NiRu3Co2 (Amm2)

NiRu3Co2 was derived from MnFe3Co2 (Pm; itself made from Fe by substitution) by replacing Fe by Ru, then replacing Mn by Ni.

We optimised the atoms and lattice with plane-wave r2SCAN in VASP, keeping the symmetry. For comparison we relaxed it with PBEsol (VASP) and the machine-learned potential SevenNet-l3i5.

Computing times, on virtual CPUs of a shared Intel Xeon server
Method | k-points | One run
r2SCAN (VASP) | 14×9×14 | 12 min on 16 CPUs
PBEsol (VASP) | 14×9×14 | 4 min on 16 CPUs
SevenNet-l3i5 | n/a | under 1 s on 1 CPU
One run is the wall time to compute the 6-atom cell from scratch, at fixed geometry with those k-points, plus any analysis of its bands, orbitals and charges, which differs between methods.

r2SCAN tends to overstate a metal's moments. The density of states is a broadened average over interpolated bands, and can be 20% or more from the value at the Fermi level itself. The spins were started parallel, and another order may lie lower.

Formation energy (eV/atom): r2SCAN gives 0.160, PBEsol gives 0.114, SevenNet-l3i5 gives 0.134
Spin moment per atom (μB): r2SCAN gives 0.65, PBEsol gives 0.31
Volume per atom (Å³): r2SCAN gives 12.28, PBEsol gives 11.89, SevenNet-l3i5 gives 12.60
Bulk modulus (GPa): SevenNet-l3i5 gives 236
Density of states at E_F (states/eV per atom): r2SCAN gives 1.06, PBEsol gives 1.21

It has no band gap in r2SCAN, and the states at the Fermi level are mainly Ru d and Co d.

At 0 K, SevenNet-l3i5 finds no imaginary vibration in a supercell of 48 atoms. In r2SCAN it is unstable against its elements.

The crystal is orthorhombic (Amm2). Its primitive cell in fractional coordinates:
a, b, c = 2.63, 4.15, 6.878 Å; α, β, γ = 90°, 78.98°, 90°
Ni 0.1112 0 0.0277
Ru 0.2211 0.5 0.8079
Ru 0.8865 0.5 0.4771
Ru 0.4482 0 0.3537
Co 0.7752 0 0.6996
Co 0.558 0.5 0.1341